Crystal record: Y2ScNa3O6 (C2/m)

Y2ScNa3O6 was derived from ScCuO2 (R-3m) by replacing 66.7% of the Sc by Y in an ordered pattern, then replacing Cu by Na.

Our DFT code relaxed the cell in r2SCAN, with our DFT code's soft PAW datasets, plane waves to 500 eV, Gaussian smearing of 0.02 eV. That geometry also served for the hybrid HSE06 (our DFT code). A copy was also relaxed with PBEsol (our DFT code).

Computing times, on virtual CPUs of a shared AMD EPYC server
Method | k-points | One run
r2SCAN (our DFT code) | 5×5×4 | 45 s on 1 CPU
PBEsol (our DFT code) | 5×5×4 | 25 s on 1 CPU
r2SCAN+D3(BJ) (our DFT code) | 5×5×4 | 57 s on 1 CPU
HSE06 (our DFT code) | 3×3×3 | 35 s on 1 CPU
DD-r2SCANH (VASP) | 3×3×3 | not given
One run is the wall time to compute the 12-atom cell from scratch, at fixed geometry with those k-points, plus any analysis of its bands, orbitals and charges, which differs between methods. One run of DD-r2SCANH (VASP) leaves out the run for its permittivity.

The cell's proportions changed by 98% as it relaxed.

The crystal is monoclinic, C2/m (No. 12), with a = 5.753 Å, b = 9.974 Å, c = 5.790 Å, β = 109.2°. Its sites are O 8j (0.271, 0.341, 0.290), 4i (0.249, 0, 0.292); Y 4h (0, 0.333, 1/2); Sc 2c (0, 0, 1/2); Na 4g (0, 0.160, 0), 2b (0, 1/2, 0). Na has 6 O at 2.42 to 2.60 Å; Y has 6 O at 2.27 to 2.28 Å; Sc has 6 O at 2.16 Å.

Property | Method and value
Band gap (eV) | r2SCAN gives 4.91, HSE06 gives 6.05, PBEsol gives 4.34
Formation energy (eV/atom) | r2SCAN gives −3.062, PBEsol gives −2.863
Volume per atom (Å³) | r2SCAN gives 13.07, PBEsol gives 12.97
Mean static permittivity | r2SCAN gives 14.7, PBEsol gives 15.9
Bulk modulus (GPa) | PBEsol gives 94
Mean electronic permittivity | r2SCAN gives 3.42, PBEsol gives 3.71

In r2SCAN the gap is indirect; the valence edge is mainly O p; the conduction edge is mainly Y d and Sc d. The hybrid DD-r2SCANH in the program VASP disagrees on the band gap, giving 7.60 eV. TASK in the program GPAW has no result, as it didn't converge within the allowed steps.

At 0 K, r2SCAN finds no imaginary vibration at the zone centre.